Relaxed structures: Ta2NbVO10

A uniaxial stress strained Ta2NbVO10 along [001]. Positive strain is tensile. Indices refer to the conventional cell of the ordered crystal (Pm). The atoms and the rest of the lattice relaxed, so that the only stress is the imposed one.

Ta2NbVO10 (Pm), relaxed in PBE (VASP):
{"group": "Pm", "cell": {"a": 3.957, "b": 3.805, "c": 12.79, "beta": 90.04}, "sites": [["Nb", "1a", 0.9332, 0, 0.8449], ["O", "1a", 0.0024, 0, 0.3193], ["O", "1a", 0.0094, 0, 0.6767], ["O", "1a", 0.4816, 0, 0.8471], ["O", "1a", 0.4881, 0, 0.1471], ["O", "1a", 0.9889, 0, 0.9952], ["O", "1b", 0.0072, 0.5, 0.5116], ["O", "1b", 0.4965, 0.5, 0.6502], ["O", "1b", 0.5109, 0.5, 0.3618], ["O", "1b", 0.9935, 0.5, 0.8057], ["O", "1b", 0.9975, 0.5, 0.1881], ["Ta", "1a", 0.9581, 0, 0.1435], ["Ta", "1b", 0.0419, 0.5, 0.3611], ["V", "1b", 0.0906, 0.5, 0.6476]]}

Ta2NbVO10 (Pm), -1.5% uniaxial strain along [001], relaxed in PBE (VASP):
{"group": "Pm", "cell": {"a": 3.974, "b": 3.831, "c": 12.598, "beta": 90.07}, "sites": [["Nb", "1a", 0.9273, 0, 0.1564], ["O", "1a", 0.0044, 0, 0.6795], ["O", "1a", 0.0138, 0, 0.3242], ["O", "1a", 0.4789, 0, 0.1542], ["O", "1a", 0.4849, 0, 0.8517], ["O", "1a", 0.9883, 0, 0.0049], ["O", "1b", 0.0073, 0.5, 0.4881], ["O", "1b", 0.4992, 0.5, 0.3491], ["O", "1b", 0.5139, 0.5, 0.6395], ["O", "1b", 0.9914, 0.5, 0.1933], ["O", "1b", 0.9954, 0.5, 0.8129], ["Ta", "1a", 0.9498, 0, 0.8551], ["Ta", "1b", 0.0498, 0.5, 0.64], ["V", "1b", 0.0955, 0.5, 0.351]]}

Ta2NbVO10 (Pm), -0.75% uniaxial strain along [001], relaxed in PBE (VASP):
{"group": "Pm", "cell": {"a": 3.965, "b": 3.818, "c": 12.694, "beta": 90.01}, "sites": [["Nb", "1a", 0.9304, 0, 0.1557], ["O", "1a", 0.0033, 0, 0.6801], ["O", "1a", 0.0116, 0, 0.3237], ["O", "1a", 0.4803, 0, 0.1536], ["O", "1a", 0.4866, 0, 0.8523], ["O", "1a", 0.9886, 0, 0.0049], ["O", "1b", 0.0073, 0.5, 0.4883], ["O", "1b", 0.4979, 0.5, 0.3494], ["O", "1b", 0.5123, 0.5, 0.6389], ["O", "1b", 0.9925, 0.5, 0.1938], ["O", "1b", 0.9965, 0.5, 0.8124], ["Ta", "1a", 0.9541, 0, 0.8558], ["Ta", "1b", 0.0457, 0.5, 0.6394], ["V", "1b", 0.093, 0.5, 0.3517]]}

Ta2NbVO10 (Pm), +0.75% uniaxial strain along [001], relaxed in PBE (VASP):
{"group": "Pm", "cell": {"a": 3.95, "b": 3.791, "c": 12.886, "beta": 90.09}, "sites": [["Nb", "1a", 0.9359, 0, 0.8456], ["O", "1a", 0.0016, 0, 0.3188], ["O", "1a", 0.0073, 0, 0.6771], ["O", "1a", 0.4828, 0, 0.8478], ["O", "1a", 0.4895, 0, 0.1464], ["O", "1a", 0.9893, 0, 0.9953], ["O", "1b", 0.0071, 0.5, 0.5114], ["O", "1b", 0.4953, 0.5, 0.6498], ["O", "1b", 0.5097, 0.5, 0.3624], ["O", "1b", 0.9945, 0.5, 0.8053], ["O", "1b", 0.9984, 0.5, 0.1886], ["Ta", "1a", 0.9619, 0, 0.1429], ["Ta", "1b", 0.0383, 0.5, 0.3616], ["V", "1b", 0.0884, 0.5, 0.6469]]}

Ta2NbVO10 (Pm), +1.5% uniaxial strain along [001], relaxed in PBE (VASP):
{"group": "Pm", "cell": {"a": 3.943, "b": 3.777, "c": 12.982, "beta": 90.14}, "sites": [["Nb", "1a", 0.9386, 0, 0.8463], ["O", "1a", 0.0008, 0, 0.3184], ["O", "1a", 0.0053, 0, 0.6774], ["O", "1a", 0.4841, 0, 0.8484], ["O", "1a", 0.4908, 0, 0.1458], ["O", "1a", 0.9898, 0, 0.9953], ["O", "1b", 0.0068, 0.5, 0.5113], ["O", "1b", 0.494, 0.5, 0.6494], ["O", "1b", 0.5084, 0.5, 0.3632], ["O", "1b", 0.9956, 0.5, 0.805], ["O", "1b", 0.9991, 0.5, 0.1889], ["Ta", "1a", 0.9657, 0, 0.1421], ["Ta", "1b", 0.0348, 0.5, 0.3622], ["V", "1b", 0.0862, 0.5, 0.6462]]}

Ta2NbVO10 (Pm), +1.5% uniaxial strain along [001], other dimensions held, relaxed in PBE (VASP):
{"group": "Pm", "cell": {"a": 3.957, "b": 3.805, "c": 12.982, "beta": 90.04}, "sites": [["Nb", "1a", 0.9384, 0, 0.8459], ["O", "1a", 0.0016, 0, 0.319], ["O", "1a", 0.0058, 0, 0.6778], ["O", "1a", 0.4858, 0, 0.8482], ["O", "1a", 0.4916, 0, 0.1464], ["O", "1a", 0.9899, 0, 0.9956], ["O", "1b", 0.0067, 0.5, 0.5111], ["O", "1b", 0.4918, 0.5, 0.6493], ["O", "1b", 0.5082, 0.5, 0.3625], ["O", "1b", 0.9946, 0.5, 0.8053], ["O", "1b", 0.999, 0.5, 0.1886], ["Ta", "1a", 0.9635, 0, 0.1425], ["Ta", "1b", 0.0376, 0.5, 0.3615], ["V", "1b", 0.0855, 0.5, 0.6462]]}
